Relaxed structures: ZnBi2O6

Films of ZnBi2O6 were cut with (10-10), (11-20) or (10-11) faces. Each has the bulk's composition, and bare surfaces. Indices refer to the conventional cell of the ordered crystal (P-31m). The in-plane lattice was held at the bulk's, and all atoms relaxed.

The (10-10) surface of ZnBi2O6 (P-31m), 9.5 Å film, relaxed in HSE06:
18
Lattice="5.4215 0 0 0 4.518 0 0 0 20.9341" pbc="T T F"
O 1.424 1.251 6.166
O 3.998 3.267 6.166
Bi 0 0 6.507
O 4.464 1.038 8.105
O 0.957 3.48 8.105
Zn 2.711 2.259 8.267
Bi 0 0 9.652
O 1.777 1.112 9.759
O 3.645 3.406 9.759
O 4.488 1.112 11.175
O 0.934 3.406 11.175
Bi 2.711 0 11.282
Zn 0 2.259 12.667
O 1.753 1.038 12.829
O 3.668 3.48 12.829
Bi 2.711 0 14.427
O 4.134 1.251 14.768
O 1.287 3.267 14.768

The (10-10) surface of ZnBi2O6 (P-31m), 9.5 Å film, relaxed in PBEsol:
18
Lattice="5.4623 0 0 0 4.4481 0 0 0 20.9341" pbc="T T F"
O 1.451 1.27 6.164
O 4.011 3.178 6.164
Bi 0 0 6.512
O 4.478 1.06 8.088
O 0.984 3.388 8.088
Zn 2.731 2.224 8.18
Bi 0 0 9.663
O 1.799 1.13 9.721
O 3.663 3.318 9.721
O 4.53 1.13 11.213
O 0.932 3.318 11.213
Bi 2.731 0 11.271
O 1.747 1.06 12.847
Zn 0 2.224 12.754
O 3.715 3.388 12.847
Bi 2.731 0 14.422
O 4.182 1.27 14.77
O 1.28 3.178 14.77

The (10-10) surface of ZnBi2O6 (P-31m), 9.5 Å film, relaxed in r2SCAN:
18
Lattice="5.4509 0 0 0 4.4662 0 0 0 20.9341" pbc="T T F"
O 1.452 1.268 6.193
O 3.999 3.198 6.193
Bi 0 0 6.514
O 4.476 1.05 8.094
O 0.975 3.417 8.094
Zn 2.725 2.233 8.188
Bi 0 0 9.664
O 1.793 1.123 9.728
O 3.657 3.343 9.728
O 4.519 1.123 11.206
O 0.932 3.343 11.206
Bi 2.725 0 11.27
Zn 0 2.233 12.746
O 1.75 1.05 12.84
O 3.701 3.417 12.84
Bi 2.725 0 14.42
O 4.177 1.268 14.741
O 1.274 3.198 14.741

The (10-11) surface of ZnBi2O6 (P-31m), 9.7 Å film, relaxed in HSE06:
27
Lattice="5.4215 0 0 -2.7108 6.5153 0 0 0 22.1606" pbc="T T F"
O -1.603 4.347 6.529
O 1.679 0.722 6.995
O 0.836 3.505 7.415
Bi -0.168 5.519 7.463
O 1.786 6.011 7.851
Zn 0.112 1.461 7.989
Bi 2.656 4.039 8.173
O 3.602 2.189 8.636
O -1.052 4.915 9.214
O 0.942 1.085 9.817
O 1.845 3.782 10.112
Bi 2.73 1.948 10.531
O 3.637 0.043 10.736
Zn 0 4.587 11.08
O -0.927 2.615 11.424
Bi -0.019 0.71 11.63
O -1.845 5.391 12.048
O 1.769 1.573 12.343
O 1.052 4.258 12.946
O 4.531 0.469 13.525
Bi 2.765 5.134 13.987
Zn 2.599 1.197 14.172
O 3.636 3.162 14.31
Bi 0.168 3.654 14.698
O -0.836 5.668 14.746
O 1.032 1.936 15.166
O 1.603 4.826 15.631

The (10-11) surface of ZnBi2O6 (P-31m), 9.7 Å film, relaxed in PBEsol:
27
Lattice="5.4623 0 0 -2.7311 6.4933 0 0 0 22.1606" pbc="T T F"
O -1.61 4.429 6.517
O 1.632 0.869 7.037
O 0.802 3.545 7.42
Bi -0.193 5.626 7.516
O 1.808 6.105 7.824
Zn 0.079 1.59 8.021
Bi 2.656 4.087 8.166
O 3.644 2.214 8.617
O -1.073 4.946 9.274
O 0.945 1.106 9.786
O 1.831 3.83 10.135
Bi 2.75 1.976 10.549
O 3.646 0.016 10.706
Zn 0 4.571 11.08
O -0.915 2.633 11.455
Bi -0.019 0.672 11.612
O -1.831 5.312 12.026
O 1.786 1.542 12.375
O 1.073 4.196 12.887
O 4.549 0.435 13.544
Bi 2.807 5.055 13.994
Zn 2.652 1.059 14.139
O 3.654 3.037 14.337
Bi 0.193 3.516 14.645
O -0.802 5.597 14.741
O 1.099 1.78 15.123
O 1.61 4.713 15.643

The (10-11) surface of ZnBi2O6 (P-31m), 9.7 Å film, relaxed in r2SCAN:
27
Lattice="5.4509 0 0 -2.7254 6.4985 0 0 0 22.1606" pbc="T T F"
O -1.615 4.408 6.52
O 1.646 0.834 7.025
O 0.812 3.535 7.425
Bi -0.186 5.601 7.49
O 1.801 6.082 7.842
Zn 0.084 1.559 8.007
Bi 2.657 4.076 8.171
O 3.636 2.214 8.632
O -1.066 4.943 9.248
O 0.943 1.109 9.794
O 1.832 3.818 10.131
Bi 2.743 1.972 10.549
O 3.641 0.025 10.717
Zn 0 4.575 11.08
O -0.916 2.626 11.444
Bi -0.018 0.679 11.611
O -1.832 5.331 12.029
O 1.782 1.542 12.367
O 1.066 4.206 12.912
O 4.541 0.436 13.529
Bi 2.794 5.074 13.99
Zn 2.641 1.092 14.153
O 3.65 3.068 14.318
Bi 0.186 3.549 14.671
O -0.812 5.615 14.736
O 1.079 1.817 15.135
O 1.615 4.742 15.641
